Crystal record: Ni3PtO8 (P-3m1)

This crystal was derived from NiO2 (P-3m1) by replacing 25% of the Ni by Pt in an ordered pattern.

How was it computed?
VASP relaxed the cell in rev-vdW-DF2, with PBE PAW potentials (O, Ni, Pt), a 520 eV cutoff, Gaussian smearing of 0.1 eV. That geometry also served for r2SCAN+rVV10 (VASP).

Computing times, on virtual CPUs of a shared server
Method | k-points | One run
rev-vdW-DF2 (VASP) | 8×7×7 | 2 min on 4 CPUs
r2SCAN+rVV10 (VASP) | 8×7×7 | 9.4 min on 6 CPUs
One run is the wall time to compute the 12-atom cell from scratch, at fixed geometry with those k-points, plus any analysis of its bands, orbitals and charges, which differs between methods.

The properties listed below are for a state with no moment on Ni. Spin-orbit coupling is left out of the properties listed below, though the crystal holds Pt.

What does the calculation predict?
Method | Band gap (eV) | Formation energy (eV/atom) | Volume per atom (Å³)
rev-vdW-DF2 | 0.57 | −0.778 | 10.38
r2SCAN+rVV10 | 0.83 | n/a | n/a

In rev-vdW-DF2 the gap is indirect; the valence edge is mainly O p and Ni d; the conduction edge is mainly Ni d and O p.

What is known of its stability?
At 0 K, rev-vdW-DF2 finds no imaginary vibration at the zone centre. Its rev-vdW-DF2 energy of mixing from NiO2 and PtO2 in the P-3m1 structure is +18 meV/atom.

Where are the atoms?
data_Ni3PtO8
_symmetry_space_group_name_H-M 'P-3m1'
_symmetry_Int_Tables_number 164
_cell_length_a 5.807
_cell_length_b 5.807
_cell_length_c 4.265
_cell_angle_alpha 90
_cell_angle_beta 90
_cell_angle_gamma 120
loop_
_atom_site_label
_atom_site_fract_x
_atom_site_fract_y
_atom_site_fract_z
O1 0.1755 0.351 0.2773
O2 0.6667 0.3333 0.2836
Pt1 0 0 0.5
Ni1 0 0.5 0.5

Ni has 6 O at 1.89 to 1.91 Å; Pt has 6 O at 2.00 Å.